Computed properties of Cu4Si2SeSTe4 (Cm)

Cu4Si2SeSTe4 was built from Cu2GeSeTe2 (Imm2) by replacing 50% of the Se by S in an ordered pattern, then replacing Ge by Si.

The geometry is from r2SCAN (our DFT code, 500 eV cutoff) under symmetry constraints. Values from the hybrid HSE06 (our DFT code) and PBEsol (our DFT code) follow a separate relaxation.

Computing times, on virtual CPUs of a shared AMD EPYC server
Method | k-points | One run
r2SCAN (our DFT code) | 5×5×5 | 3.9 min on 1 CPU
r2SCAN (VASP) | 5×5×5 | not given
PBEsol (our DFT code) | 5×5×5 | 2.6 min on 1 CPU
MS-B86bl (VASP) | 5×5×5 | not given
HSE06 (our DFT code) | 5×5×5 | 4.2 min on 8 CPUs
One run is the wall time to compute the 12-atom cell from scratch, at fixed geometry with those k-points, plus any analysis of its bands, orbitals and charges, which differs between methods.

The formation energy's elemental references include the S8 molecule. HSE06 tends to make a metal's bands too wide and its moments too large, so a GGA is often nearer to measurement. The density of states is a broadened average over interpolated bands, and can be 20% or more from the value at the Fermi level itself.

Property | Method and value
Formation energy (eV/atom) | r2SCAN gives −0.168, HSE06 gives −0.221, PBEsol gives −0.114
Volume per atom (Å³) | r2SCAN gives 23.50, HSE06 gives 23.74, PBEsol gives 22.93
Density of states within 0.4 eV of E_F (states/eV per atom) | r2SCAN gives 0.26, HSE06 gives 0.15, PBEsol gives 0.28

It has no band gap in r2SCAN, and the states at the Fermi level are mainly Te p and Cu d. It has none in HSE06 either.

At 0 K, the machine-learned potential PET-OMAD-S finds no imaginary vibration at the zone centre.

The crystal is monoclinic (Cm). Its primitive cell in POSCAR format:
Cu4Si2SeSTe4
1.0
4.1174 0 -5.6084
4.1199 0 5.6103
-2.06 -6.1022 -2.8051
Cu Si S Se Te
4 2 1 1 4
Direct
0.9936 0.6521 0.295
0.5006 0.1591 0.3163
0.5006 0.8428 0.6837
0.9936 0.3571 0.705
0.0031 0.982 0
0.5184 0.4976 0
0.8669 0.632 0
0.3732 0.1272 0
0.3765 0.4556 0.6684
0.8803 0.954 0.6641
0.3765 0.7872 0.3316
0.8803 0.2899 0.3359